Ti4B3C (Pm)

The starting structure is that of TiB (Pnma), with 1/4 of the B replaced by C in one ordered arrangement.

The geometry is from PBE (VASP, 520 eV cutoff) under symmetry constraints. Values from the machine-learned potential PET-OMAD-S follow a separate relaxation.

Computing times, on virtual CPUs of a shared server
Method | k-points | One run
PBE (VASP) | 8×12×6 | 3.5 min on 2 CPUs
PET-OMAD-S | n/a | under 1 s on 1 CPU
One run is the wall time to compute the 8-atom cell from scratch, at fixed geometry with those k-points, plus any analysis of its bands, orbitals and charges, which differs between methods.

The density of states is a broadened average over interpolated bands, and can be 20% or more from the value at the Fermi level itself. The formation energy's elemental references include diamond-cubic C.

Formation energy (eV/atom): PBE gives −0.789, PET-OMAD-S gives −0.866
Volume per atom (Å³): PBE gives 10.27, PET-OMAD-S gives 9.99
Bulk modulus (GPa): PET-OMAD-S gives 205
Density of states at E_F (states/eV per atom): PBE gives 0.47

It has no band gap in PBE, and the states at the Fermi level are mainly Ti d.

At 0 K, PET-OMAD-S finds no imaginary vibration in a supercell of 32 atoms.

The crystal is monoclinic (Pm). Its primitive cell in JSON:
{"lattice_angstrom": [[4.5372, 0.0, 0.0], [0.0, 2.9845, 0.0], [0.0002, 0.0, 6.0654]], "species": ["B", "B", "B", "C", "Ti", "Ti", "Ti", "Ti"], "fractional": [[0.9007, 0.5, 0.5299], [0.0999, 0.0, 0.4707], [0.4039, 0.0, 0.9712], [0.5937, 0.5, 0.029], [0.38, 0.5, 0.6772], [0.6234, 0.0, 0.3194], [0.8773, 0.0, 0.8263], [0.1211, 0.5, 0.1763]]}